Relaxed structures: Pt3S2Se4

In a sheet of Pt3S2Se4, one Se atom in 12 (site 1 of 2) was replaced by Cl or Te. All runs used one cell of 27 atoms, in which the atoms and the in-plane lattice relaxed.

A sheet of Pt3S2Se4, relaxed in r2SCAN (VASP):
27
Lattice="2.0635 -10.7317 0 8.2646 7.1534 0 0 0 15.8212" pbc="T T F"
Se 3.413 -6.763 6.487
Se 2.725 -3.186 6.487
Se 2.037 0.392 6.487
Se 6.236 -4.365 6.6
Se 5.549 -0.788 6.6
Se 4.861 2.789 6.6
S 8.937 -1.991 6.763
S 8.249 1.586 6.763
S 7.561 5.163 6.763
Pt 4.789 -8.353 7.851
Pt 1.376 -7.154 7.911
Pt 4.101 -4.776 7.851
Pt 0.688 -3.577 7.911
Pt 3.414 -1.198 7.851
Pt 0 0 7.911
Pt 6.914 -2.38 7.97
Pt 6.227 1.197 7.97
Pt 5.539 4.774 7.97
S 2.767 -8.742 9.059
S 2.079 -5.164 9.059
S 1.391 -1.587 9.059
Se 5.467 -6.368 9.222
Se 4.779 -2.791 9.222
Se 4.092 0.787 9.222
Se 8.291 -3.97 9.335
Se 7.603 -0.393 9.335
Se 6.915 3.184 9.335

A sheet of Pt3S2Se4, relaxed in PBEsol (GPAW):
27
Lattice="2.0602 -10.7146 0 8.2544 7.1425 0 0 0 15.8212" pbc="T T F"
Se 3.408 -6.752 6.503
Se 2.721 -3.18 6.503
Se 2.035 0.391 6.503
Se 6.227 -4.358 6.618
Se 5.541 -0.786 6.618
Se 4.854 2.785 6.618
S 8.925 -1.987 6.784
S 8.238 1.584 6.784
S 7.552 5.156 6.784
Pt 4.782 -8.339 7.851
Pt 1.373 -7.143 7.911
Pt 4.095 -4.768 7.851
Pt 0.687 -3.572 7.911
Pt 3.409 -1.196 7.851
Pt 0 0 7.911
Pt 6.906 -2.376 7.97
Pt 6.219 1.196 7.97
Pt 5.532 4.767 7.97
S 2.763 -8.728 9.037
S 2.076 -5.156 9.037
S 1.389 -1.585 9.037
Se 5.461 -6.357 9.203
Se 4.774 -2.786 9.203
Se 4.087 0.786 9.203
Se 8.28 -3.963 9.318
Se 7.593 -0.392 9.318
Se 6.906 3.18 9.318

Cl substituting for Se (site 1 of 2) in a sheet of Pt3S2Se4, 1 in 12, relaxed in r2SCAN (VASP):
27
Lattice="2.054 -10.6823 0 8.2954 7.1337 0 0 0 15.8212" pbc="T T F"
Cl 2.329 0.448 6.283
Se 3.4 -6.74 6.482
Se 2.712 -3.163 6.482
Se 6.233 -4.34 6.607
Se 5.594 -0.778 6.584
Se 4.907 2.797 6.584
S 8.941 -2.007 6.819
S 8.275 1.591 6.765
S 7.56 5.18 6.819
Pt 3.437 -1.177 7.817
Pt 2.755 2.367 7.817
Pt 4.091 -4.752 7.852
Pt 9.665 0.002 7.918
Pt 8.977 3.583 7.918
Pt 10.293 -3.559 7.995
Pt 6.907 -2.366 8
Pt 6.257 1.203 7.968
Pt 5.537 4.759 8
S 2.788 -8.718 9.044
S 1.41 -1.552 9.044
S 2.074 -5.14 9.06
Se 5.428 -6.386 9.193
Se 4.726 -2.739 9.193
Se 4.123 0.793 9.21
Se 7.629 -0.379 9.347
Se 6.944 3.181 9.347
Se 8.143 -3.973 9.441

Cl substituting for Se (site 1 of 2) in a sheet of Pt3S2Se4, 1 in 12, relaxed in PBEsol (GPAW):
27
Lattice="2.0512 -10.6677 0 8.2773 7.1226 0 0 0 15.8212" pbc="T T F"
Cl 2.302 0.443 6.326
Se 3.394 -6.728 6.499
Se 2.708 -3.16 6.499
Se 6.221 -4.335 6.622
Se 5.577 -0.776 6.601
Se 4.892 2.789 6.601
S 8.925 -2.003 6.835
S 8.258 1.588 6.785
S 7.546 5.17 6.835
Pt 3.425 -1.174 7.816
Pt 2.746 2.36 7.816
Pt 4.085 -4.746 7.854
Pt 9.645 0.002 7.918
Pt 8.958 3.575 7.918
Pt 10.279 -3.555 7.989
Pt 6.894 -2.363 7.997
Pt 6.243 1.2 7.968
Pt 5.526 4.751 7.997
S 2.783 -8.704 9.025
S 2.07 -5.133 9.041
S 1.407 -1.552 9.025
Se 5.422 -6.375 9.176
Se 4.723 -2.737 9.176
Se 4.113 0.791 9.196
Se 7.611 -0.379 9.331
Se 6.928 3.175 9.331
Se 8.143 -3.965 9.41

Te substituting for Se (site 1 of 2) in a sheet of Pt3S2Se4, 1 in 12, relaxed in r2SCAN (VASP):
27
Lattice="2.0709 -10.7701 0 8.2925 7.1786 0 0 0 15.8212" pbc="T T F"
Te 2.042 0.393 6.283
Se 3.423 -6.755 6.499
Se 2.745 -3.227 6.499
Se 6.256 -4.381 6.644
Se 5.593 -0.805 6.611
Se 4.896 2.822 6.611
S 8.942 -1.995 6.775
S 8.277 1.592 6.777
S 7.564 5.169 6.775
Pt 4.816 -8.354 7.831
Pt 3.445 -1.226 7.831
Pt 4.117 -4.793 7.885
Pt 10.337 -3.597 7.893
Pt 9.671 0 7.913
Pt 8.981 3.586 7.913
Pt 6.938 -2.39 8.001
Pt 6.25 1.202 7.971
Pt 5.557 4.793 8.001
S 2.786 -8.783 9.022
S 1.401 -1.581 9.022
S 2.079 -5.184 9.066
Se 4.091 0.787 9.182
Se 5.49 -6.383 9.264
Se 4.802 -2.807 9.264
Se 7.63 -0.388 9.339
Se 6.943 3.19 9.339
Se 8.31 -3.986 9.375

Te substituting for Se (site 1 of 2) in a sheet of Pt3S2Se4, 1 in 12, relaxed in PBEsol (GPAW):
27
Lattice="2.067 -10.7501 0 8.2806 7.166 0 0 0 15.8212" pbc="T T F"
Te 2.039 0.392 6.308
Se 3.416 -6.745 6.514
Se 2.739 -3.219 6.514
Se 5.583 -0.802 6.629
Se 4.887 2.816 6.629
Se 6.246 -4.373 6.66
S 8.93 -1.99 6.796
S 8.265 1.589 6.798
S 7.555 5.16 6.796
Pt 4.807 -8.338 7.833
Pt 3.439 -1.224 7.833
Pt 4.109 -4.784 7.882
Pt 10.321 -3.589 7.895
Pt 9.657 0.001 7.912
Pt 8.968 3.581 7.912
Pt 6.928 -2.385 8
Pt 6.24 1.2 7.971
Pt 5.55 4.784 8
S 2.781 -8.766 9.003
S 2.076 -5.175 9.043
S 1.399 -1.578 9.003
Se 5.482 -6.369 9.244
Se 4.796 -2.802 9.244
Se 4.086 0.786 9.165
Se 7.619 -0.386 9.322
Se 6.933 3.184 9.322
Se 8.297 -3.978 9.358
